Relaxed structures: Ta2O5

In Ta2O5, every Ta atom was replaced by V or Nb. Each began in the structure of Ta2O5, and the atoms and the lattice relaxed within its symmetry.

Ta2O5 (I4/mmm), unstable to distortion according to a learned potential, relaxed in MS2 (VASP):
{"group": "I4/mmm", "cell": {"a": 5.244, "c": 9.584}, "sites": [["O", "2a", 0, 0, 0], ["O", "8f", 0.25, 0.25, 0.25], ["Ta", "4e", 0, 0, 0.1967]]}

Ta2O5 (I4/mmm), unstable to distortion according to a learned potential, relaxed in PW91 (SIESTA):
{"group": "I4/mmm", "cell": {"a": 5.293, "c": 9.584}, "sites": [["O", "2a", 0, 0, 0], ["O", "8f", 0.25, 0.25, 0.25], ["Ta", "4e", 0, 0, 0.1979]]}

V2O5 (I4/mmm), unstable to distortion according to a learned potential, relaxed in PW91 (SIESTA):
{"group": "I4/mmm", "cell": {"a": 4.988, "c": 8.786}, "sites": [["O", "2a", 0, 0, 0], ["O", "8f", 0.25, 0.25, 0.25], ["V", "4e", 0, 0, 0.2003]]}

Nb2O5 (I4/mmm), unstable to distortion according to a learned potential, relaxed in MS2 (VASP):
{"group": "I4/mmm", "cell": {"a": 5.225, "c": 9.616}, "sites": [["Nb", "4e", 0, 0, 0.1958], ["O", "2a", 0, 0, 0], ["O", "8f", 0.25, 0.25, 0.25]]}

Nb2O5 (I4/mmm), unstable to distortion according to a learned potential, relaxed in PW91 (SIESTA):
{"group": "I4/mmm", "cell": {"a": 5.293, "c": 9.633}, "sites": [["Nb", "4e", 0, 0, 0.1975], ["O", "2a", 0, 0, 0], ["O", "8f", 0.25, 0.25, 0.25]]}

V2O5 (I4/mmm), held on the lattice of Ta2O5, spin-polarized, relaxed in PW91 (SIESTA):
{"group": "I4/mmm", "cell": {"a": 5.293, "c": 9.584}, "sites": [["O", "2a", 0, 0, 0], ["O", "8f", 0.25, 0.25, 0.25], ["V", "4e", 0, 0, 0.1969]]}
